GdNi6As4 (P-6m2)

The starting structure is that of ScRh6P4 (P-6), with Sc replaced by Gd, Rh replaced by Ni, and P replaced by As.

VASP relaxed the atoms and the lattice in PBE+U, with PBE PAW potentials (Ni_pv, As, Gd), a 520 eV cutoff, Gaussian smearing of 0.1 eV, U = 6 eV on Gd f and 5×5×7 k-points along the computed cell's own vectors. The spins are collinear and spin–orbit coupling is left out, so no moment has an orbital part. An atom's moment is the part within a sphere round it, so the atoms' moments needn't add up to the cell's. In a test, a search of spin orders like the one below ended with antiparallel spins for three in four known antiferromagnets, and with parallel ones for seven in eight ferromagnets.

Computing times, on virtual CPUs of a shared server
Method | k-points | Work | Runs | Total CPU time
PBE+U (VASP) | 5×5×7 | 1 cell of 11 atoms, relaxed | 5 | 11 h
A total includes any relaxation, mostly from another method's geometry, and further runs for band edges, spin states, other properties or references, whose cells and meshes can differ.

The PBE+U formation energy is against the pure elements, each relaxed by the same method, and has no fitted corrections. In a test on known compounds, such values lay typically 0.05 eV per atom from measured enthalpies, and over 0.18 in one case of ten. It doesn't show whether the crystal is stable against other compounds.

Property | Method and value
Net spin moment of the 11-atom cell | PBE+U gives 7.12 μB
Formation energy | PBE+U gives −0.463 eV/atom
Volume | PBE+U gives 14.07 Å³ per atom

In PBE+U the state given has parallel spins, and no gap or one of under 0.1 eV. Its spins started with sizes of 1.5 μB on Ni and 7 μB on Gd. The crystal was first relaxed from a start with the spin of Gd opposed to those of the 3d metals, and two other patterns of signs were then tried at that geometry. The first state is the one given. The nearest other had antiparallel spins that cancel, and lay within 1 meV per atom of Gd of it, above or below. So small a difference leaves the true order open. The relaxation kept the symmetry of the atoms and their starting spins. Any distortions of under 0.02 Å were then averaged out. The crystal started in the space group P-6 and ended in P-6m2.

The crystal is hexagonal (P-6m2). Its 11-atom cell in JSON:
{"lattice_angstrom": [[6.8646, 0.0, 0.0], [-3.4323, 5.9449, 0.0], [0.0, 0.0, 3.7912]], "species": ["Ni", "Ni", "Ni", "Ni", "Ni", "Ni", "As", "As", "As", "As", "Gd"], "fractional": [[0.4618, 0.9236, 0.0], [0.4618, 0.5382, 0.0], [0.0764, 0.5382, 0.0], [0.7956, 0.5912, 0.5], [0.7956, 0.2044, 0.5], [0.4088, 0.2044, 0.5], [0.6667, 0.3333, 0.0], [0.1888, 0.3775, 0.5], [0.1888, 0.8112, 0.5], [0.6225, 0.8112, 0.5], [0.0, 0.0, 0.0]]}

Spin moments in μB, in the same order of atoms:
PBE+U: 0.00 0.00 0.00 0.00 0.00 0.00 0.00 −0.01 −0.01 −0.01 6.89